Relaxed structures: Zr5Ru

In Zr5Ru, one Zr atom in 20 (site 3 of 3) was replaced by Ti, Y or Hf. All runs used one cell of 24 atoms, in which the atoms and the lattice relaxed.

Zr5Ru (P4/mmm), relaxed in BEEF-vdW (VASP):
{"group": "P4/mmm", "cell": {"a": 3.275, "c": 11.944}, "sites": [["Ru", "1d", 0.5, 0.5, 0.5], ["Zr", "1a", 0, 0, 0], ["Zr", "2g", 0, 0, 0.3631], ["Zr", "2h", 0.5, 0.5, 0.1845]]}

Zr5Ru (P4/mmm), relaxed in r2SCAN+SOC (our DFT code):
{"group": "P4/mmm", "cell": {"a": 3.264, "c": 11.969}, "sites": [["Ru", "1d", 0.5, 0.5, 0.5], ["Zr", "1a", 0, 0, 0], ["Zr", "2g", 0, 0, 0.3645], ["Zr", "2h", 0.5, 0.5, 0.1855]]}

Zr5Ru (P4/mmm), relaxed in HSE06 (our DFT code):
{"group": "P4/mmm", "cell": {"a": 3.247, "c": 12.053}, "sites": [["Ru", "1d", 0.5, 0.5, 0.5], ["Zr", "1a", 0, 0, 0], ["Zr", "2g", 0, 0, 0.3656], ["Zr", "2h", 0.5, 0.5, 0.1872]]}

Ti substituting for Zr (site 3 of 3) in Zr5Ru (P4/mmm), 1 in 20, relaxed in r2SCAN (our DFT code):
{"group": "I4mm", "cell": {"a": 6.513, "c": 23.787}, "sites": [["Ru", "2a", 0, 0, 0.4996], ["Ru", "2a", 0, 0, 0.9991], ["Ru", "4b", 0, 0.5, 0.4993], ["Ti", "2a", 0, 0, 0.3443], ["Zr", "2a", 0, 0, 0.1565], ["Zr", "2a", 0, 0, 0.6588], ["Zr", "2a", 0, 0, 0.8422], ["Zr", "4b", 0, 0.5, 0.1578], ["Zr", "4b", 0, 0.5, 0.3425], ["Zr", "8c", 0.2428, 0.2428, 0.2516], ["Zr", "8c", 0.2487, 0.2487, 0.4309], ["Zr", "8c", 0.2497, 0.2497, 0.5675]]}

Ti substituting for Zr (site 3 of 3) in Zr5Ru (P4/mmm), 1 in 20, relaxed in PBEsol (our DFT code):
{"group": "I4mm", "cell": {"a": 6.446, "c": 23.32}, "sites": [["Ru", "2a", 0, 0, 0.4995], ["Ru", "2a", 0, 0, 0.9991], ["Ru", "4b", 0, 0.5, 0.4994], ["Ti", "2a", 0, 0, 0.3437], ["Zr", "2a", 0, 0, 0.1572], ["Zr", "2a", 0, 0, 0.6601], ["Zr", "2a", 0, 0, 0.8411], ["Zr", "4b", 0, 0.5, 0.1586], ["Zr", "4b", 0, 0.5, 0.3417], ["Zr", "8c", 0.2443, 0.2443, 0.2515], ["Zr", "8c", 0.2488, 0.2488, 0.4301], ["Zr", "8c", 0.2495, 0.2495, 0.5684]]}

Ti substituting for Zr (site 3 of 3) in Zr5Ru (P4/mmm), 1 in 20, relaxed in BEEF-vdW (VASP):
{"group": "I4mm", "cell": {"a": 6.538, "c": 23.723}, "sites": [["Ru", "2a", 0, 0, 0.4996], ["Ru", "2a", 0, 0, 0.9991], ["Ru", "4b", 0, 0.5, 0.4993], ["Ti", "2a", 0, 0, 0.3438], ["Zr", "2a", 0, 0, 0.157], ["Zr", "2a", 0, 0, 0.6595], ["Zr", "2a", 0, 0, 0.8415], ["Zr", "4b", 0, 0.5, 0.1584], ["Zr", "4b", 0, 0.5, 0.342], ["Zr", "8c", 0.2438, 0.2438, 0.2516], ["Zr", "8c", 0.2487, 0.2487, 0.4302], ["Zr", "8c", 0.2496, 0.2496, 0.5683]]}

Ti substituting for Zr (site 3 of 3) in Zr5Ru (P4/mmm), 1 in 20, relaxed in r2SCAN+SOC (our DFT code):
{"group": "I4mm", "cell": {"a": 6.516, "c": 23.763}, "sites": [["Ru", "2a", 0, 0, 0.4996], ["Ru", "2a", 0, 0, 0.9991], ["Ru", "4b", 0, 0.5, 0.4993], ["Ti", "2a", 0, 0, 0.3443], ["Zr", "2a", 0, 0, 0.1566], ["Zr", "2a", 0, 0, 0.6589], ["Zr", "2a", 0, 0, 0.8421], ["Zr", "4b", 0, 0.5, 0.1578], ["Zr", "4b", 0, 0.5, 0.3425], ["Zr", "8c", 0.243, 0.243, 0.2516], ["Zr", "8c", 0.2487, 0.2487, 0.4309], ["Zr", "8c", 0.2497, 0.2497, 0.5676]]}

Ti substituting for Zr (site 3 of 3) in Zr5Ru (P4/mmm), 1 in 20, relaxed in HSE06 (our DFT code):
{"group": "I4mm", "cell": {"a": 6.479, "c": 23.963}, "sites": [["Ru", "2a", 0, 0, 0.4996], ["Ru", "2a", 0, 0, 0.9992], ["Ru", "4b", 0, 0.5, 0.4993], ["Ti", "2a", 0, 0, 0.3449], ["Zr", "2a", 0, 0, 0.1559], ["Zr", "2a", 0, 0, 0.6574], ["Zr", "2a", 0, 0, 0.8431], ["Zr", "4b", 0, 0.5, 0.157], ["Zr", "4b", 0, 0.5, 0.3432], ["Zr", "8c", 0.2403, 0.2403, 0.2517], ["Zr", "8c", 0.2487, 0.2487, 0.4315], ["Zr", "8c", 0.2497, 0.2497, 0.567]]}

Y substituting for Zr (site 3 of 3) in Zr5Ru (P4/mmm), 1 in 20, relaxed in r2SCAN (our DFT code):
{"group": "I4mm", "cell": {"a": 6.543, "c": 24.12}, "sites": [["Ru", "2a", 0, 0, 0.0005], ["Ru", "2a", 0, 0, 0.5009], ["Ru", "4b", 0, 0.5, 0.001], ["Y", "2a", 0, 0, 0.3411], ["Zr", "2a", 0, 0, 0.1575], ["Zr", "2a", 0, 0, 0.6554], ["Zr", "2a", 0, 0, 0.8438], ["Zr", "4b", 0, 0.5, 0.1567], ["Zr", "4b", 0, 0.5, 0.3433], ["Zr", "8c", 0.2419, 0.2419, 0.7482], ["Zr", "8c", 0.2489, 0.2489, 0.9337], ["Zr", "8c", 0.2496, 0.2496, 0.0678]]}

Y substituting for Zr (site 3 of 3) in Zr5Ru (P4/mmm), 1 in 20, relaxed in PBEsol (our DFT code):
{"group": "I4mm", "cell": {"a": 6.478, "c": 23.619}, "sites": [["Ru", "2a", 0, 0, 0.0004], ["Ru", "2a", 0, 0, 0.5009], ["Ru", "4b", 0, 0.5, 0.0009], ["Y", "2a", 0, 0, 0.3405], ["Zr", "2a", 0, 0, 0.1584], ["Zr", "2a", 0, 0, 0.6559], ["Zr", "2a", 0, 0, 0.8433], ["Zr", "4b", 0, 0.5, 0.1576], ["Zr", "4b", 0, 0.5, 0.3422], ["Zr", "8c", 0.2425, 0.2425, 0.7483], ["Zr", "8c", 0.2489, 0.2489, 0.9328], ["Zr", "8c", 0.2495, 0.2495, 0.0687]]}

Y substituting for Zr (site 3 of 3) in Zr5Ru (P4/mmm), 1 in 20, relaxed in BEEF-vdW (VASP):
{"group": "I4mm", "cell": {"a": 6.568, "c": 24.047}, "sites": [["Ru", "2a", 0, 0, 0.0005], ["Ru", "2a", 0, 0, 0.5009], ["Ru", "4b", 0, 0.5, 0.0009], ["Y", "2a", 0, 0, 0.3407], ["Zr", "2a", 0, 0, 0.158], ["Zr", "2a", 0, 0, 0.6559], ["Zr", "2a", 0, 0, 0.8434], ["Zr", "4b", 0, 0.5, 0.1572], ["Zr", "4b", 0, 0.5, 0.3426], ["Zr", "8c", 0.2426, 0.2426, 0.7483], ["Zr", "8c", 0.2488, 0.2488, 0.9329], ["Zr", "8c", 0.2496, 0.2496, 0.0686]]}

Y substituting for Zr (site 3 of 3) in Zr5Ru (P4/mmm), 1 in 20, relaxed in r2SCAN+SOC (our DFT code):
{"group": "I4mm", "cell": {"a": 6.545, "c": 24.108}, "sites": [["Ru", "2a", 0, 0, 0.0005], ["Ru", "2a", 0, 0, 0.5009], ["Ru", "4b", 0, 0.5, 0.001], ["Y", "2a", 0, 0, 0.341], ["Zr", "2a", 0, 0, 0.1575], ["Zr", "2a", 0, 0, 0.6555], ["Zr", "2a", 0, 0, 0.8438], ["Zr", "4b", 0, 0.5, 0.1567], ["Zr", "4b", 0, 0.5, 0.3432], ["Zr", "8c", 0.2421, 0.2421, 0.7482], ["Zr", "8c", 0.2489, 0.2489, 0.9337], ["Zr", "8c", 0.2496, 0.2496, 0.0679]]}

Y substituting for Zr (site 3 of 3) in Zr5Ru (P4/mmm), 1 in 20, relaxed in HSE06 (our DFT code):
{"group": "I4mm", "cell": {"a": 6.512, "c": 24.321}, "sites": [["Ru", "2a", 0, 0, 0.0005], ["Ru", "2a", 0, 0, 0.5013], ["Ru", "4b", 0, 0.5, 0.0009], ["Y", "2a", 0, 0, 0.3414], ["Zr", "2a", 0, 0, 0.1563], ["Zr", "2a", 0, 0, 0.654], ["Zr", "2a", 0, 0, 0.845], ["Zr", "4b", 0, 0.5, 0.156], ["Zr", "4b", 0, 0.5, 0.3449], ["Zr", "8c", 0.2344, 0.2344, 0.7481], ["Zr", "8c", 0.2489, 0.2489, 0.0672], ["Zr", "8c", 0.2496, 0.2496, 0.9342]]}

Hf substituting for Zr (site 3 of 3) in Zr5Ru (P4/mmm), 1 in 20, relaxed in r2SCAN (our DFT code):
{"group": "I4mm", "cell": {"a": 6.521, "c": 23.939}, "sites": [["Hf", "2a", 0, 0, 0.3428], ["Ru", "2a", 0, 0, 0.5001], ["Ru", "2a", 0, 0, 0.9999], ["Ru", "4b", 0, 0.5, 0.5], ["Zr", "2a", 0, 0, 0.157], ["Zr", "2a", 0, 0, 0.6574], ["Zr", "2a", 0, 0, 0.8427], ["Zr", "4b", 0, 0.5, 0.1572], ["Zr", "4b", 0, 0.5, 0.3429], ["Zr", "8c", 0.2479, 0.2479, 0.2503], ["Zr", "8c", 0.2496, 0.2496, 0.432], ["Zr", "8c", 0.25, 0.25, 0.5677]]}

Hf substituting for Zr (site 3 of 3) in Zr5Ru (P4/mmm), 1 in 20, relaxed in PBEsol (our DFT code):
{"group": "I4mm", "cell": {"a": 6.454, "c": 23.478}, "sites": [["Hf", "2a", 0, 0, 0.3421], ["Ru", "2a", 0, 0, 0.5001], ["Ru", "2a", 0, 0, 0.9999], ["Ru", "4b", 0, 0.5, 0], ["Zr", "2a", 0, 0, 0.1578], ["Zr", "2a", 0, 0, 0.6583], ["Zr", "2a", 0, 0, 0.8418], ["Zr", "4b", 0, 0.5, 0.158], ["Zr", "4b", 0, 0.5, 0.342], ["Zr", "8c", 0.2488, 0.2488, 0.2502], ["Zr", "8c", 0.2497, 0.2497, 0.4313], ["Zr", "8c", 0.2499, 0.2499, 0.5685]]}

Hf substituting for Zr (site 3 of 3) in Zr5Ru (P4/mmm), 1 in 20, relaxed in BEEF-vdW (VASP):
{"group": "I4mm", "cell": {"a": 6.544, "c": 23.904}, "sites": [["Hf", "2a", 0, 0, 0.3424], ["Ru", "2a", 0, 0, 0.5001], ["Ru", "2a", 0, 0, 0.9999], ["Ru", "4b", 0, 0.5, 0], ["Zr", "2a", 0, 0, 0.1574], ["Zr", "2a", 0, 0, 0.658], ["Zr", "2a", 0, 0, 0.8421], ["Zr", "4b", 0, 0.5, 0.1577], ["Zr", "4b", 0, 0.5, 0.3423], ["Zr", "8c", 0.2484, 0.2484, 0.2503], ["Zr", "8c", 0.2497, 0.2497, 0.4313], ["Zr", "8c", 0.25, 0.25, 0.5684]]}

Hf substituting for Zr (site 3 of 3) in Zr5Ru (P4/mmm), 1 in 20, relaxed in r2SCAN+SOC (our DFT code):
{"group": "I4mm", "cell": {"a": 6.522, "c": 23.932}, "sites": [["Hf", "2a", 0, 0, 0.3429], ["Ru", "2a", 0, 0, 0.5001], ["Ru", "2a", 0, 0, 0.9999], ["Ru", "4b", 0, 0.5, 0.5], ["Zr", "2a", 0, 0, 0.1569], ["Zr", "2a", 0, 0, 0.6575], ["Zr", "2a", 0, 0, 0.8426], ["Zr", "4b", 0, 0.5, 0.1572], ["Zr", "4b", 0, 0.5, 0.3429], ["Zr", "8c", 0.2477, 0.2477, 0.2504], ["Zr", "8c", 0.2496, 0.2496, 0.432], ["Zr", "8c", 0.25, 0.25, 0.5677]]}

Hf substituting for Zr (site 3 of 3) in Zr5Ru (P4/mmm), 1 in 20, relaxed in HSE06 (our DFT code):
{"group": "I4mm", "cell": {"a": 6.489, "c": 24.123}, "sites": [["Hf", "2a", 0, 0, 0.3435], ["Ru", "2a", 0, 0, 0.5001], ["Ru", "2a", 0, 0, 0], ["Ru", "4b", 0, 0.5, 0], ["Zr", "2a", 0, 0, 0.1562], ["Zr", "2a", 0, 0, 0.6564], ["Zr", "2a", 0, 0, 0.8436], ["Zr", "4b", 0, 0.5, 0.1563], ["Zr", "4b", 0, 0.5, 0.3437], ["Zr", "8c", 0.2465, 0.2465, 0.2502], ["Zr", "8c", 0.2497, 0.2497, 0.4327], ["Zr", "8c", 0.2499, 0.2499, 0.5672]]}
